Relaxed structures: Si3C2Ge

Hydrostatic pressure was applied to Si3C2Ge. The atoms and the lattice relaxed at each pressure.

Si3C2Ge (Cmc21), at 4 GPa, relaxed in PBEsol (GPAW):
{"group": "Cmc2_1", "cell": {"a": 3.01, "b": 20.12, "c": 5.037}, "sites": [["C", "4a", 0, 0.092, 0.1143], ["C", "4a", 0, 0.4599, 0.1152], ["Ge", "4a", 0, 0.1998, 0.594], ["Si", "4a", 0, 0.0834, 0.4858], ["Si", "4a", 0, 0.1876, 0.0795], ["Si", "4a", 0, 0.4521, 0.4864]]}

Si3C2Ge (Cmc21), at 8 GPa, relaxed in PBEsol (GPAW):
{"group": "Cmc2_1", "cell": {"a": 2.986, "b": 19.924, "c": 5.004}, "sites": [["C", "4a", 0, 0.0926, 0.1137], ["C", "4a", 0, 0.4598, 0.1147], ["Ge", "4a", 0, 0.2004, 0.5954], ["Si", "4a", 0, 0.0839, 0.4852], ["Si", "4a", 0, 0.1884, 0.0801], ["Si", "4a", 0, 0.4518, 0.4858]]}

Si3C2Ge (Cmc21), at 16 GPa, relaxed in PBEsol (GPAW):
{"group": "Cmc2_1", "cell": {"a": 2.938, "b": 19.671, "c": 4.944}, "sites": [["C", "4a", 0, 0.0936, 0.1126], ["C", "4a", 0, 0.4599, 0.114], ["Ge", "4a", 0, 0.2007, 0.5971], ["Si", "4a", 0, 0.0844, 0.4848], ["Si", "4a", 0, 0.1893, 0.0816], ["Si", "4a", 0, 0.4515, 0.4849]]}
